Relaxed structures: Ca3AsCl3

One point defect at a time was put into Ca3AsCl3: Cl vacancy; Cl-on-As antisite; Cl interstitial. The perfect cell has 28 atoms. Its lattice was held, and the atoms relaxed.

A neutral Cl vacancy in Ca3AsCl3 (Pm-3m), 28-atom cell, spin-polarized, relaxed in r2SCAN (VASP):
{"group": "I4/mmm", "cell": {"a": 11.5, "c": 11.5}, "sites": [["As", "8h", 0.2495, 0.2495, 0.5], ["Ca", "8f", 0.25, 0.25, 0.25], ["Ca", "8i", 0, 0.25, 0], ["Ca", "8j", 0, 0.2514, 0.5], ["Cl", "2a", 0, 0, 0], ["Cl", "4c", 0, 0.5, 0], ["Cl", "16n", 0, 0.2511, 0.2494]]}

A neutral Cl vacancy in Ca3AsCl3 (Pm-3m), 28-atom cell, spin-polarized, relaxed in PBEsol (GPAW):
{"group": "I4/mmm", "cell": {"a": 11.378, "c": 11.378}, "sites": [["As", "8h", 0.2496, 0.2496, 0.5], ["Ca", "8f", 0.25, 0.25, 0.25], ["Ca", "8i", 0, 0.2497, 0], ["Ca", "8j", 0, 0.2519, 0.5], ["Cl", "2a", 0, 0, 0], ["Cl", "4c", 0, 0.5, 0], ["Cl", "16n", 0, 0.2507, 0.2497]]}

A neutral Cl vacancy in Ca3AsCl3 (Pm-3m), 28-atom cell, spin-polarized, relaxed in LDA (CP2K) (doubtful):
{"group": "I4/mmm", "cell": {"a": 11.258, "c": 11.258}, "sites": [["As", "8h", 0.2493, 0.2493, 0.5], ["Ca", "8f", 0.25, 0.25, 0.25], ["Ca", "8i", 0, 0.2494, 0], ["Ca", "8j", 0, 0.2541, 0.5], ["Cl", "2a", 0, 0, 0], ["Cl", "4c", 0, 0.5, 0], ["Cl", "16n", 0, 0.2519, 0.2495]]}

A neutral Cl-on-As antisite in Ca3AsCl3 (Pm-3m), 28-atom cell, relaxed in r2SCAN (VASP):
{"group": "Im-3m", "cell": {"a": 11.5}, "sites": [["As", "6b", 0, 0, 0.5], ["Ca", "12d", 0, 0.25, 0.5], ["Ca", "12e", 0, 0, 0.258], ["Cl", "2a", 0, 0, 0], ["Cl", "24h", 0, 0.2449, 0.2449]]}

A neutral Cl-on-As antisite in Ca3AsCl3 (Pm-3m), 28-atom cell, relaxed in PBEsol (GPAW):
{"group": "Im-3m", "cell": {"a": 11.378}, "sites": [["As", "6b", 0, 0, 0.5], ["Ca", "12d", 0, 0.25, 0.5], ["Ca", "12e", 0, 0, 0.2572], ["Cl", "2a", 0, 0, 0], ["Cl", "24h", 0, 0.2452, 0.2452]]}

A neutral Cl-on-As antisite in Ca3AsCl3 (Pm-3m), 28-atom cell, relaxed in LDA (CP2K):
{"group": "Im-3m", "cell": {"a": 11.258}, "sites": [["As", "6b", 0, 0, 0.5], ["Ca", "12d", 0, 0.25, 0.5], ["Ca", "12e", 0, 0, 0.2575], ["Cl", "2a", 0, 0, 0], ["Cl", "24h", 0, 0.2453, 0.2453]]}

A neutral Cl interstitial in Ca3AsCl3 (Pm-3m), 28-atom cell, relaxed in r2SCAN (VASP):
{"group": "R3m", "cell": {"a": 16.264, "c": 9.959}, "sites": [["As", "3a", 0, 0, 0.4971], ["As", "9b", 0.0029, 0.5015, 0.5057], ["Ca", "9b", 0.0776, 0.1552, 0.688], ["Ca", "9b", 0.1676, 0.0838, 0.3364], ["Ca", "18c", 0.0816, 0.4116, 0.6683], ["Cl", "3a", 0, 0, 0.8638], ["Cl", "9b", 0.0835, 0.1669, 0.1679], ["Cl", "9b", 0.2202, 0.1101, 0.8097], ["Cl", "18c", 0.0884, 0.4155, 0.1719]]}

A neutral Cl interstitial in Ca3AsCl3 (Pm-3m), 28-atom cell, relaxed in PBEsol (GPAW):
{"group": "R3m", "cell": {"a": 16.091, "c": 9.854}, "sites": [["As", "3a", 0, 0, 0.4969], ["As", "9b", 0.0028, 0.5014, 0.5058], ["Ca", "9b", 0.0777, 0.1554, 0.6878], ["Ca", "9b", 0.1676, 0.0838, 0.3364], ["Ca", "18c", 0.0817, 0.4118, 0.6685], ["Cl", "3a", 0, 0, 0.8625], ["Cl", "9b", 0.0834, 0.1668, 0.1676], ["Cl", "9b", 0.2205, 0.1102, 0.8093], ["Cl", "18c", 0.0884, 0.4156, 0.1723]]}

A neutral Cl interstitial in Ca3AsCl3 (Pm-3m), 28-atom cell, relaxed in LDA (CP2K):
{"group": "R3m", "cell": {"a": 15.921, "c": 9.749}, "sites": [["As", "3a", 0, 0, 0.4977], ["As", "9b", 0.0024, 0.5012, 0.5058], ["Ca", "9b", 0.0779, 0.1557, 0.6879], ["Ca", "9b", 0.1675, 0.0838, 0.3371], ["Ca", "18c", 0.0821, 0.4123, 0.6685], ["Cl", "3a", 0, 0, 0.8667], ["Cl", "9b", 0.0832, 0.1664, 0.1674], ["Cl", "9b", 0.2216, 0.1108, 0.8056], ["Cl", "18c", 0.0884, 0.4156, 0.1731]]}
